Relaxed structures: Hg2Cd6S7Se

Biaxial strain was applied to Hg2Cd6S7Se in the (11-20) plane. Positive strain is tensile. The atoms and the rest of the lattice relaxed, so that the only stress is the imposed one.

Hg2Cd6S7Se (P3m1), relaxed in HSE06 (VASP):
{"group": "P3m1", "cell": {"a": 4.2, "c": 27.343}, "sites": [["Cd", "1a", 0, 0, 0.1281], ["Cd", "1a", 0, 0, 0.6231], ["Cd", "1c", "2/3", "1/3", 0.0048], ["Cd", "1c", "2/3", "1/3", 0.2514], ["Cd", "1c", "2/3", "1/3", 0.4996], ["Cd", "1c", "2/3", "1/3", 0.7464], ["Hg", "1a", 0, 0, 0.376], ["Hg", "1a", 0, 0, 0.8709], ["S", "1a", 0, 0, 0.2217], ["S", "1a", 0, 0, 0.47], ["S", "1a", 0, 0, 0.7166], ["S", "1c", "2/3", "1/3", 0.0982], ["S", "1c", "2/3", "1/3", 0.3451], ["S", "1c", "2/3", "1/3", 0.5933], ["S", "1c", "2/3", "1/3", 0.8401], ["Se", "1a", 0, 0, 0.9687]]}

Hg2Cd6S7Se (P3m1), -1% biaxial strain in the (11-20) plane, relaxed in HSE06 (VASP):
{"group": "Cm", "cell": {"a": 7.201, "b": 4.244, "c": 27.07, "beta": 90.0}, "sites": [["Cd", "2a", 0.0002, 0, 0.1278], ["Cd", "2a", 0.1665, 0.5, 0.746], ["Cd", "2a", 0.1669, 0.5, 0.4994], ["Cd", "2a", 0.1669, 0.5, 0.2511], ["Cd", "2a", 0.1671, 0.5, 0.0046], ["Cd", "2a", 0.4996, 0.5, 0.6228], ["Hg", "2a", 0.0001, 0, 0.3757], ["Hg", "2a", 0.4995, 0.5, 0.8705], ["S", "2a", 0.0029, 0, 0.7169], ["S", "2a", 0.0033, 0, 0.4704], ["S", "2a", 0.0033, 0, 0.222], ["S", "2a", 0.1629, 0.5, 0.8403], ["S", "2a", 0.1633, 0.5, 0.5936], ["S", "2a", 0.1634, 0.5, 0.3454], ["S", "2a", 0.1638, 0.5, 0.0986], ["Se", "2a", 0.0038, 0, 0.9689]]}

Hg2Cd6S7Se (P3m1), -1% biaxial strain in the (11-20) plane, relaxed in PBEsol (Quantum ESPRESSO):
{"group": "Cm", "cell": {"a": 7.136, "b": 4.21, "c": 26.821, "beta": 90.0}, "sites": [["Cd", "2a", 0.1668, 0.5, 0.7457], ["Cd", "2a", 0.167, 0.5, 0.251], ["Cd", "2a", 0.1672, 0.5, 0.4994], ["Cd", "2a", 0.1672, 0.5, 0.0051], ["Cd", "2a", 0.4996, 0.5, 0.6227], ["Cd", "2a", 0.4998, 0.5, 0.128], ["Hg", "2a", 0.4994, 0.5, 0.8703], ["Hg", "2a", 0.4999, 0.5, 0.3756], ["S", "2a", 0.0035, 0, 0.7168], ["S", "2a", 0.0036, 0, 0.2221], ["S", "2a", 0.0038, 0, 0.4706], ["S", "2a", 0.1625, 0.5, 0.84], ["S", "2a", 0.1629, 0.5, 0.3453], ["S", "2a", 0.1629, 0.5, 0.5936], ["S", "2a", 0.1631, 0.5, 0.0989], ["Se", "2a", 0.0041, 0, 0.9689]]}

Hg2Cd6S7Se (P3m1), -1% biaxial strain in the (11-20) plane, relaxed in r2SCAN (VASP):
{"group": "Cm", "cell": {"a": 7.2, "b": 4.248, "c": 27.046, "beta": 90.0}, "sites": [["Cd", "2a", 0.1667, 0.5, 0.7457], ["Cd", "2a", 0.167, 0.5, 0.2509], ["Cd", "2a", 0.1673, 0.5, 0.4994], ["Cd", "2a", 0.1676, 0.5, 0.0048], ["Cd", "2a", 0.4996, 0.5, 0.6227], ["Cd", "2a", 0.4999, 0.5, 0.1279], ["Hg", "2a", 0.4989, 0.5, 0.8704], ["Hg", "2a", 0.4998, 0.5, 0.3758], ["S", "2a", 0.0034, 0, 0.7168], ["S", "2a", 0.0037, 0, 0.222], ["S", "2a", 0.0039, 0, 0.4707], ["S", "2a", 0.1621, 0.5, 0.84], ["S", "2a", 0.1628, 0.5, 0.3452], ["S", "2a", 0.1629, 0.5, 0.5937], ["S", "2a", 0.1633, 0.5, 0.0988], ["Se", "2a", 0.0045, 0, 0.9691]]}

Hg2Cd6S7Se (P3m1), +1% biaxial strain in the (11-20) plane, relaxed in HSE06 (VASP):
{"group": "Cm", "cell": {"a": 7.347, "b": 4.154, "c": 27.617, "beta": 90.0}, "sites": [["Cd", "2a", 0.0003, 0, 0.8717], ["Cd", "2a", 0.3329, 0, 0.2533], ["Cd", "2a", 0.3332, 0, 0.7483], ["Cd", "2a", 0.3333, 0, 0.5001], ["Cd", "2a", 0.3333, 0, 0.995], ["Cd", "2a", 0.4999, 0.5, 0.3766], ["Hg", "2a", 0.0005, 0, 0.6237], ["Hg", "2a", 0.5, 0.5, 0.1287], ["S", "2a", 0.0025, 0, 0.2836], ["S", "2a", 0.0028, 0, 0.7787], ["S", "2a", 0.0029, 0, 0.5303], ["S", "2a", 0.3301, 0, 0.1601], ["S", "2a", 0.3304, 0, 0.407], ["S", "2a", 0.3305, 0, 0.6552], ["S", "2a", 0.3308, 0, 0.9021], ["Se", "2a", 0.0032, 0, 0.0316]]}

Hg2Cd6S7Se (P3m1), +1% biaxial strain in the (11-20) plane, relaxed in PBEsol (Quantum ESPRESSO):
{"group": "Cm", "cell": {"a": 7.28, "b": 4.115, "c": 27.363, "beta": 90.0}, "sites": [["Cd", "2a", 0.0001, 0, 0.8715], ["Cd", "2a", 0.3331, 0, 0.2535], ["Cd", "2a", 0.3332, 0, 0.7484], ["Cd", "2a", 0.3334, 0, 0.9945], ["Cd", "2a", 0.3334, 0, 0.5], ["Cd", "2a", 0.4999, 0.5, 0.3767], ["Hg", "2a", 0.0001, 0, 0.1289], ["Hg", "2a", 0.0004, 0, 0.6237], ["S", "2a", 0.0028, 0, 0.2838], ["S", "2a", 0.0029, 0, 0.7786], ["S", "2a", 0.0032, 0, 0.5301], ["S", "2a", 0.3299, 0, 0.1605], ["S", "2a", 0.3302, 0, 0.407], ["S", "2a", 0.3302, 0, 0.6554], ["S", "2a", 0.3304, 0, 0.9019], ["Se", "2a", 0.0034, 0, 0.0316]]}

Hg2Cd6S7Se (P3m1), +1% biaxial strain in the (11-20) plane, relaxed in r2SCAN (VASP):
{"group": "Cm", "cell": {"a": 7.345, "b": 4.151, "c": 27.592, "beta": 90.0}, "sites": [["Cd", "2a", 0.0002, 0, 0.8716], ["Cd", "2a", 0.333, 0, 0.2535], ["Cd", "2a", 0.3333, 0, 0.7485], ["Cd", "2a", 0.3335, 0, 0.5], ["Cd", "2a", 0.3335, 0, 0.9947], ["Cd", "2a", 0.4999, 0.5, 0.3767], ["Hg", "2a", 0.0003, 0, 0.6236], ["Hg", "2a", 0.4998, 0.5, 0.1287], ["S", "2a", 0.0028, 0, 0.2838], ["S", "2a", 0.003, 0, 0.7787], ["S", "2a", 0.0033, 0, 0.53], ["S", "2a", 0.3297, 0, 0.1605], ["S", "2a", 0.3301, 0, 0.6555], ["S", "2a", 0.3302, 0, 0.407], ["S", "2a", 0.3305, 0, 0.902], ["Se", "2a", 0.0036, 0, 0.0314]]}

Hg2Cd6S7Se (P3m1), +2% biaxial strain in the (11-20) plane, relaxed in HSE06 (VASP):
{"group": "Cm", "cell": {"a": 7.42, "b": 4.113, "c": 27.89, "beta": 90.0}, "sites": [["Cd", "2a", 0.0001, 0, 0.3764], ["Cd", "2a", 0.0007, 0, 0.8715], ["Cd", "2a", 0.3325, 0, 0.253], ["Cd", "2a", 0.333, 0, 0.9948], ["Cd", "2a", 0.333, 0, 0.7481], ["Cd", "2a", 0.3331, 0, 0.4999], ["Hg", "2a", 0.0003, 0, 0.1284], ["Hg", "2a", 0.001, 0, 0.6234], ["S", "2a", 0.0046, 0, 0.2839], ["S", "2a", 0.0052, 0, 0.7789], ["S", "2a", 0.0053, 0, 0.5306], ["S", "2a", 0.3275, 0, 0.1603], ["S", "2a", 0.3279, 0, 0.4073], ["S", "2a", 0.3281, 0, 0.6554], ["S", "2a", 0.3285, 0, 0.9024], ["Se", "2a", 0.0058, 0, 0.0317]]}

Hg2Cd6S7Se (P3m1), +2% biaxial strain in the (11-20) plane, relaxed in PBEsol (Quantum ESPRESSO):
{"group": "Cm", "cell": {"a": 7.352, "b": 4.071, "c": 27.633, "beta": 90.0}, "sites": [["Cd", "2a", 0.0001, 0, 0.3764], ["Cd", "2a", 0.0004, 0, 0.8713], ["Cd", "2a", 0.3326, 0, 0.2532], ["Cd", "2a", 0.3328, 0, 0.7481], ["Cd", "2a", 0.3331, 0, 0.9943], ["Cd", "2a", 0.3333, 0, 0.4997], ["Hg", "2a", 0.0005, 0, 0.1285], ["Hg", "2a", 0.0011, 0, 0.6234], ["S", "2a", 0.0052, 0, 0.284], ["S", "2a", 0.0054, 0, 0.7789], ["S", "2a", 0.0059, 0, 0.5304], ["S", "2a", 0.3271, 0, 0.1607], ["S", "2a", 0.3276, 0, 0.4073], ["S", "2a", 0.3276, 0, 0.6556], ["S", "2a", 0.3279, 0, 0.9022], ["Se", "2a", 0.0062, 0, 0.0318]]}

Hg2Cd6S7Se (P3m1), +2% biaxial strain in the (11-20) plane, relaxed in r2SCAN (VASP):
{"group": "Cm", "cell": {"a": 7.418, "b": 4.107, "c": 27.865, "beta": 90.0}, "sites": [["Cd", "2a", 0, 0, 0.3764], ["Cd", "2a", 0.0005, 0, 0.8714], ["Cd", "2a", 0.3325, 0, 0.2532], ["Cd", "2a", 0.333, 0, 0.7482], ["Cd", "2a", 0.3333, 0, 0.9945], ["Cd", "2a", 0.3333, 0, 0.4997], ["Hg", "2a", 0.0003, 0, 0.1283], ["Hg", "2a", 0.0011, 0, 0.6233], ["S", "2a", 0.0051, 0, 0.284], ["S", "2a", 0.0056, 0, 0.779], ["S", "2a", 0.0059, 0, 0.5303], ["S", "2a", 0.3268, 0, 0.1608], ["S", "2a", 0.3275, 0, 0.4073], ["S", "2a", 0.3275, 0, 0.6558], ["S", "2a", 0.328, 0, 0.9023], ["Se", "2a", 0.0064, 0, 0.0316]]}

Hg2Cd6S7Se (P3m1), +2% biaxial strain in the (11-20) plane, other dimensions held, relaxed in HSE06 (VASP):
{"group": "Cm", "cell": {"a": 7.42, "b": 4.2, "c": 27.89, "beta": 90.0}, "sites": [["Cd", "2a", 0.0002, 0, 0.8717], ["Cd", "2a", 0.3331, 0, 0.2533], ["Cd", "2a", 0.3333, 0, 0.7484], ["Cd", "2a", 0.3333, 0, 0.9951], ["Cd", "2a", 0.3334, 0, 0.5002], ["Cd", "2a", 0.4999, 0.5, 0.3766], ["Hg", "2a", 0.0003, 0, 0.6238], ["Hg", "2a", 0.4999, 0.5, 0.1287], ["S", "2a", 0.0023, 0, 0.2836], ["S", "2a", 0.0025, 0, 0.7787], ["S", "2a", 0.0027, 0, 0.5303], ["S", "2a", 0.3305, 0, 0.16], ["S", "2a", 0.3307, 0, 0.407], ["S", "2a", 0.3308, 0, 0.6551], ["S", "2a", 0.331, 0, 0.9022], ["Se", "2a", 0.0029, 0, 0.0314]]}

Hg2Cd6S7Se (P3m1), +2% biaxial strain in the (11-20) plane, other dimensions held, relaxed in PBEsol (Quantum ESPRESSO):
{"group": "Cm", "cell": {"a": 7.352, "b": 4.162, "c": 27.633, "beta": 90.0}, "sites": [["Cd", "2a", 0.0001, 0, 0.8715], ["Cd", "2a", 0.3331, 0, 0.2535], ["Cd", "2a", 0.3332, 0, 0.7485], ["Cd", "2a", 0.3333, 0, 0.9946], ["Cd", "2a", 0.3335, 0, 0.5001], ["Cd", "2a", 0.5, 0.5, 0.3767], ["Hg", "2a", 0.0003, 0, 0.6238], ["Hg", "2a", 0.5, 0.5, 0.1288], ["S", "2a", 0.0024, 0, 0.2837], ["S", "2a", 0.0026, 0, 0.7786], ["S", "2a", 0.0028, 0, 0.5302], ["S", "2a", 0.3303, 0, 0.1603], ["S", "2a", 0.3305, 0, 0.6554], ["S", "2a", 0.3306, 0, 0.407], ["S", "2a", 0.3308, 0, 0.9018], ["Se", "2a", 0.003, 0, 0.0313]]}

Hg2Cd6S7Se (P3m1), +2% biaxial strain in the (11-20) plane, other dimensions held, relaxed in r2SCAN (VASP):
{"group": "Cm", "cell": {"a": 7.418, "b": 4.199, "c": 27.865, "beta": 90.0}, "sites": [["Cd", "2a", 0.0001, 0, 0.8716], ["Cd", "2a", 0.3331, 0, 0.2535], ["Cd", "2a", 0.3333, 0, 0.7486], ["Cd", "2a", 0.3334, 0, 0.9948], ["Cd", "2a", 0.3335, 0, 0.5], ["Cd", "2a", 0.4999, 0.5, 0.3767], ["Hg", "2a", 0.0002, 0, 0.6237], ["Hg", "2a", 0.4999, 0.5, 0.1287], ["S", "2a", 0.0025, 0, 0.2837], ["S", "2a", 0.0027, 0, 0.7787], ["S", "2a", 0.0029, 0, 0.53], ["S", "2a", 0.3302, 0, 0.1604], ["S", "2a", 0.3305, 0, 0.6555], ["S", "2a", 0.3306, 0, 0.407], ["S", "2a", 0.3308, 0, 0.9019], ["Se", "2a", 0.0031, 0, 0.0312]]}
